Trigonal Y3Se2SF3 from first principles

Y3Se2SF3 was derived from YSeF (P-6m2) by replacing 33.3% of the Se by S in an ordered pattern.

We optimised the atoms and lattice with plane-wave r2SCAN in our DFT code, keeping the symmetry. For comparison we relaxed it with the hybrid HSE06 (VASP) and PBEsol (our DFT code).

Computing times, on virtual CPUs of a shared Intel Xeon server
Method | k-points | One run
r2SCAN (our DFT code) | 5×5×5 | 1.9 min on 1 CPU
PBEsol (our DFT code) | 5×5×5 | 53 s on 1 CPU
r2SCAN+D3(BJ) (our DFT code) | 5×5×5 | 72 s on 1 CPU
DD-RSH-CAM+SOC (our DFT code) | 3×3×3 | 11 min on 2 CPUs
HSE06 (VASP) | 3×3×3 | not given
One run is the wall time to compute the 9-atom cell from scratch, at fixed geometry with those k-points, plus any analysis of its bands, orbitals and charges, which differs between methods. One run of DD-RSH-CAM+SOC (our DFT code) leaves out the run for its permittivity. Semilocal runs correct the energies, forces and stresses of HSE06 (VASP) for a coarse k-mesh, and a single run's time leaves them out.

The formation energy's elemental references include the S8 molecule. The HSE06 k-mesh is coarse, which can put its gap about 0.05 eV off.

The crystal is trigonal (R32). Its primitive cell in fractional coordinates:
a, b, c = 5.588, 5.588, 5.588 Å; α, β, γ = 75.52°, 75.52°, 75.52°
F 0.6656 0.3344 0
F 0.0011 0.6667 0.3323
F 0.3333 0.9989 0.6677
S 0.8333 0.1667 0.5
Se 0.1666 0.4999 0.8333
Se 0.5001 0.8334 0.1667
Y 0.996 0.004 0
Y 0.3333 0.3293 0.3373
Y 0.6707 0.6667 0.6627

Band gap (eV): r2SCAN gives 2.00, HSE06 gives 2.48, PBEsol gives 1.43
Formation energy (eV/atom): r2SCAN gives −3.235, HSE06 gives −3.124, PBEsol gives −2.942
Volume per atom (Å³): r2SCAN gives 17.81, HSE06 gives 17.69, PBEsol gives 17.30
Mean static permittivity: r2SCAN gives 18.0, PBEsol gives 17.8
Bulk modulus (GPa): PBEsol gives 103
Harmonic-mean electron mass (m_e): r2SCAN gives 0.343, HSE06 gives 0.324, PBEsol gives 0.291

In r2SCAN the gap is direct in this ordered cell; the valence edge is mainly Se p and S p; the conduction edge is mainly Y d. HLE16 in the program VASP disagrees on the harmonic-mean electron mass, giving 0.484 m_e.

At 0 K, r2SCAN finds no imaginary vibration at the zone centre. Its r2SCAN energy of mixing from YSeF and YSF in the P-6m2 structure is +7 meV/atom.